Relaxed structures: SiTe

In SiTe, every Te atom was replaced by S or Se. Each began in the structure of SiTe, and the atoms and the lattice relaxed within its symmetry.

SiTe (Cm), unstable to distortion according to a learned potential, relaxed in rVV10 (our DFT code):
{"group": "Cm", "cell": {"a": 5.043, "b": 13.57, "c": 4.123, "beta": 118.06}, "sites": [["Si", "2a", 0.2206, 0.5, 0.3554], ["Si", "2a", 0.4974, 0.5, 0.0081], ["Te", "4b", 0.3629, 0.1472, 0.2347]]}

SiTe (Cm), unstable to distortion according to a learned potential, relaxed in r2SCAN+rVV10 (VASP):
{"group": "Cm", "cell": {"a": 4.865, "b": 14.034, "c": 4.089, "beta": 117.98}, "sites": [["Si", "2a", 0.2191, 0.5, 0.3506], ["Si", "2a", 0.4989, 0.5, 0.0024], ["Te", "4b", 0.3629, 0.142, 0.24]]}

SiTe (Cm), unstable to distortion according to a learned potential, relaxed in LDA (CP2K):
{"group": "Cm", "cell": {"a": 4.895, "b": 13.527, "c": 4.051, "beta": 119.29}, "sites": [["Si", "2a", 0.2193, 0.5, 0.3408], ["Si", "2a", 0.4946, 0.5, 0.9971], ["Te", "4b", 0.3649, 0.146, 0.2475]]}

SiS (C2/m), relaxed in rVV10 (our DFT code):
{"group": "C2/m", "cell": {"a": 4.677, "b": 11.436, "c": 3.98, "beta": 116.7}, "sites": [["S", "4g", 0, 0.1445, 0], ["Si", "4i", 0.1581, 0.5, 0.8318]]}

SiS (C2/m), relaxed in r2SCAN+rVV10 (VASP):
{"group": "C2/m", "cell": {"a": 4.595, "b": 11.709, "c": 3.942, "beta": 116.72}, "sites": [["S", "4g", 0, 0.1404, 0], ["Si", "4i", 0.1595, 0.5, 0.8323]]}

SiS (C2/m), relaxed in LDA (CP2K):
{"group": "C2/m", "cell": {"a": 4.627, "b": 10.947, "c": 3.895, "beta": 116.73}, "sites": [["S", "4g", 0, 0.1481, 0], ["Si", "4i", 0.1583, 0.5, 0.8326]]}

SiSe (C2/m), relaxed in rVV10 (our DFT code):
{"group": "C2/m", "cell": {"a": 4.809, "b": 12.234, "c": 4.005, "beta": 116.33}, "sites": [["Se", "4g", 0, 0.1469, 0], ["Si", "4i", 0.1508, 0.5, 0.8285]]}

SiSe (C2/m), relaxed in LDA (CP2K):
{"group": "C2/m", "cell": {"a": 4.722, "b": 11.945, "c": 3.923, "beta": 116.17}, "sites": [["Se", "4g", 0, 0.1477, 0], ["Si", "4i", 0.1512, 0.5, 0.8286]]}

SiSe (Cm), held on the lattice of SiTe, relaxed in rVV10 (our DFT code):
{"group": "Cm", "cell": {"a": 5.044, "b": 13.576, "c": 4.124, "beta": 118.18}, "sites": [["Se", "4b", 0.3609, 0.1311, 0.2082], ["Si", "2a", 0.0127, 0, 0.0402], ["Si", "2a", 0.2092, 0.5, 0.3765]]}

SiSe (Cm), held on the lattice of SiTe, relaxed in r2SCAN+rVV10 (VASP):
{"group": "Cm", "cell": {"a": 4.877, "b": 14.02, "c": 4.088, "beta": 118.1}, "sites": [["Se", "4b", 0.3609, 0.1261, 0.2081], ["Si", "2a", 0.0131, 0, 0.0396], ["Si", "2a", 0.2088, 0.5, 0.3772]]}
